Cu3IBr2 (P-3m1)

This crystal was built from Ag3ClBr2 (P-3m1; itself made from AgBr by substitution) by replacing Cl by I, then replacing Ag by Cu.

How was it computed?
We optimised the atoms and lattice with plane-wave PBE in our DFT code, keeping the symmetry. For comparison we relaxed it with the machine-learned potential MACE-MPA-0 and r2SCAN (our DFT code).

Computing times, on virtual CPUs of a shared Intel Xeon (Granite Rapids) server
Method | k-points | One run
PBE (our DFT code) | 12×12×4 | 1.8 min on 1 CPU
AM05 (VASP) | 12×12×4 | not given
r2SCAN (our DFT code) | 12×12×4 | 2.6 min on 1 CPU
MACE-MPA-0 | n/a | under 1 s on 1 CPU
One run is the wall time to compute the 6-atom cell from scratch, at fixed geometry with those k-points, plus any analysis of its bands, orbitals and charges, which differs between methods.

A machine-learned potential finds that this structure, once disturbed, distorts and gains at least 176 meV per atom. The density of states is a broadened average over interpolated bands, and can be 20% or more from the value at the Fermi level itself. The orbitals' densities at the program's own Fermi level add up to more than the PBE density of states. Two such values in three are over 10% too low, and some by half. Spin-orbit coupling is left out of the properties listed below, though the crystal holds I. The formation energy's elemental references include the Br2 molecule and the I2 molecule.

What does the calculation predict?
Property | PBE | MACE-MPA-0 | r2SCAN
Band gap (eV) | 0.00 | n/a | 0.28
Formation energy (eV/atom) | −0.077 | −0.128 | −0.198
Volume per atom (Å³) | 21.09 | 21.22 | 20.61
Density of states at E_F (states/eV per atom) | 0.11 | n/a | n/a
Highest phonon at Γ (cm⁻¹) | 125 | 120 | 136

It has no band gap in PBE. The tight-binding model GFN1-xTB disagrees on the band gap, giving 1.29 eV.

What is known of its stability?
At 0 K, PBE finds it unstable, with imaginary vibration at the zone centre (down to 61i cm⁻¹).

Where are the atoms?
data_Cu3IBr2
_symmetry_space_group_name_H-M 'P-3m1'
_symmetry_Int_Tables_number 164
_cell_length_a 3.926
_cell_length_b 3.926
_cell_length_c 9.48
_cell_angle_alpha 90
_cell_angle_beta 90
_cell_angle_gamma 120
loop_
_atom_site_label
_atom_site_fract_x
_atom_site_fract_y
_atom_site_fract_z
I1 0 0 0
Br1 0.6667 0.3333 0.3417
Cu1 0.3333 0.6667 0.1727
Cu2 0 0 0.5